Computed properties of Mg4GeSnO8 (P3m1)

Mg4GeSnO8 was modelled from Mg4GeSiO8 (P3m1; itself made from Mg2SiO4 by substitution) by replacing Si by Sn.

How was it computed?
VASP relaxed the cell in PBEsol, with PBE PAW potentials (O, Mg, Ge_d, Sn_d), a 520 eV cutoff, Gaussian smearing of 0.02 eV. That geometry also served for the hybrid HSE06@PBE (GPAW). A copy was also relaxed with the machine-learned potential SevenNet-0.

Computing times, on virtual CPUs of a shared server
Method | k-points | One run
PBEsol (VASP) | 5×5×5 | not given
r2SCAN (VASP) | 5×5×5 | not given
HSE06@PBE (GPAW) | 3×3×3 | 6.1 min on 4 CPUs
SevenNet-0 | n/a | under 1 s on 1 CPU
One run is the wall time to compute the 14-atom cell from scratch, at fixed geometry with those k-points, plus any analysis of its bands, orbitals and charges, which differs between methods.

Where are the atoms?
The crystal is trigonal (P3m1). Its primitive cell in extended XYZ format, in Å:
14
Lattice="-3.0219 0 5.234 6.0437 0 0 0 5.108 0" pbc="T T T"
O 3.022 1.451 1.745
O -1.464 1.25 4.335
O 0 3.417 3.489
O 1.464 1.25 4.335
O 0 1.25 1.799
O 4.389 3.959 0.955
O 1.654 3.959 0.955
O 3.022 3.959 3.324
Mg 4.513 2.523 2.605
Mg 3.022 2.523 0.023
Mg 0 0.124 0
Mg 1.531 2.523 2.605
Sn 0 0.219 3.489
Ge 3.022 4.797 1.745

Mg has 6 O at 1.98 to 2.30 Å; Sn has 4 O at 1.91 to 1.98 Å; Ge has 4 O at 1.76 to 1.79 Å.

What is known of its stability?
At 0 K, SevenNet-0 finds no imaginary vibration in a supercell of 28 atoms.

What does the calculation predict?
Property | Method and value
Band gap (eV) | PBEsol gives 2.63, HSE06@PBE gives 4.39
Formation energy (eV/atom) | PBEsol gives −2.280, SevenNet-0 gives −2.210
Volume per atom (Å³) | PBEsol gives 11.54, SevenNet-0 gives 11.99
Bulk modulus (GPa) | SevenNet-0 gives 100
Harmonic-mean electron mass (m_e) | PBEsol gives 0.355

In PBEsol the gap is direct; the valence edge is mainly O p; the conduction edge is mainly O p, O s and Sn s.